Relaxed structures: SnGeO4

In SnGeO4, every Sn atom was replaced by Si, Ti or Hf. Each began in the structure of SnGeO4, and the atoms and the lattice relaxed within its symmetry.

SnGeO4 (P-421m), relaxed in PBE (VASP):
{"group": "P-42_1m", "cell": {"a": 4.66, "c": 6.163}, "sites": [["Ge", "2c", 0, 0.5, 0.8818], ["O", "4e", 0.186, 0.686, 0.6416], ["O", "4e", 0.1994, 0.6994, 0.1093], ["Sn", "2c", 0, 0.5, 0.3688]]}

SnGeO4 (P-421m), relaxed in AM05 (SIESTA):
{"group": "P-42_1m", "cell": {"a": 4.643, "c": 6.194}, "sites": [["Ge", "2c", 0, 0.5, 0.8821], ["O", "4e", 0.1853, 0.6853, 0.6417], ["O", "4e", 0.1993, 0.6993, 0.1091], ["Sn", "2c", 0, 0.5, 0.3687]]}

SiGeO4 (P-421m), relaxed in PBE (VASP):
{"group": "P-42_1m", "cell": {"a": 4.354, "c": 5.611}, "sites": [["Ge", "2c", 0, 0.5, 0.8709], ["O", "4e", 0.1885, 0.6885, 0.1373], ["O", "4e", 0.1973, 0.6973, 0.6129], ["Si", "2c", 0, 0.5, 0.3795]]}

SiGeO4 (P-421m), relaxed in AM05 (SIESTA):
{"group": "P-42_1m", "cell": {"a": 4.319, "c": 5.63}, "sites": [["Ge", "2c", 0, 0.5, 0.8706], ["O", "4e", 0.1887, 0.6887, 0.1379], ["O", "4e", 0.1984, 0.6984, 0.6122], ["Si", "2c", 0, 0.5, 0.38]]}

TiGeO4 (P-421m), relaxed in PBE (VASP):
{"group": "P-42_1m", "cell": {"a": 4.551, "c": 5.931}, "sites": [["Ge", "2c", 0, 0.5, 0.8781], ["O", "4e", 0.1915, 0.6915, 0.6323], ["O", "4e", 0.1972, 0.6972, 0.1214], ["Ti", "2c", 0, 0.5, 0.3744]]}

TiGeO4 (P-421m), relaxed in AM05 (SIESTA):
{"group": "P-42_1m", "cell": {"a": 4.515, "c": 5.927}, "sites": [["Ge", "2c", 0, 0.5, 0.8775], ["O", "4e", 0.1923, 0.6923, 0.6303], ["O", "4e", 0.1966, 0.6966, 0.1233], ["Ti", "2c", 0, 0.5, 0.3753]]}

HfGeO4 (P-421m), relaxed in r2SCAN (VASP):
{"group": "P-42_1m", "cell": {"a": 4.611, "c": 6.126}, "sites": [["Ge", "2c", 0, 0.5, 0.8834], ["Hf", "2c", 0, 0.5, 0.3685], ["O", "4e", 0.1865, 0.6865, 0.6459], ["O", "4e", 0.2028, 0.7028, 0.111]]}

HfGeO4 (P-421m), relaxed in AM05 (SIESTA):
{"group": "P-42_1m", "cell": {"a": 4.637, "c": 6.189}, "sites": [["Ge", "2c", 0, 0.5, 0.882], ["Hf", "2c", 0, 0.5, 0.3686], ["O", "4e", 0.1868, 0.6868, 0.643], ["O", "4e", 0.2013, 0.7013, 0.1136]]}

TiGeO4 (P-421m), held on the lattice of SnGeO4, relaxed in PBE (VASP):
{"group": "P-42_1m", "cell": {"a": 4.66, "c": 6.163}, "sites": [["Ge", "2c", 0, 0.5, 0.8764], ["O", "4e", 0.1889, 0.6889, 0.6311], ["O", "4e", 0.1931, 0.6931, 0.1217], ["Ti", "2c", 0, 0.5, 0.3731]]}

TiGeO4 (P-421m), held on the lattice of SnGeO4, relaxed in r2SCAN (VASP):
{"group": "P-42_1m", "cell": {"a": 4.588, "c": 6.101}, "sites": [["Ge", "2c", 0, 0.5, 0.8773], ["O", "4e", 0.1896, 0.6896, 0.6331], ["O", "4e", 0.1952, 0.6952, 0.1198], ["Ti", "2c", 0, 0.5, 0.3724]]}

TiGeO4 (P-421m), held on the lattice of SnGeO4, relaxed in AM05 (SIESTA):
{"group": "P-42_1m", "cell": {"a": 4.643, "c": 6.194}, "sites": [["Ge", "2c", 0, 0.5, 0.8748], ["O", "4e", 0.1896, 0.6896, 0.6281], ["O", "4e", 0.1921, 0.6921, 0.1241], ["Ti", "2c", 0, 0.5, 0.3738]]}
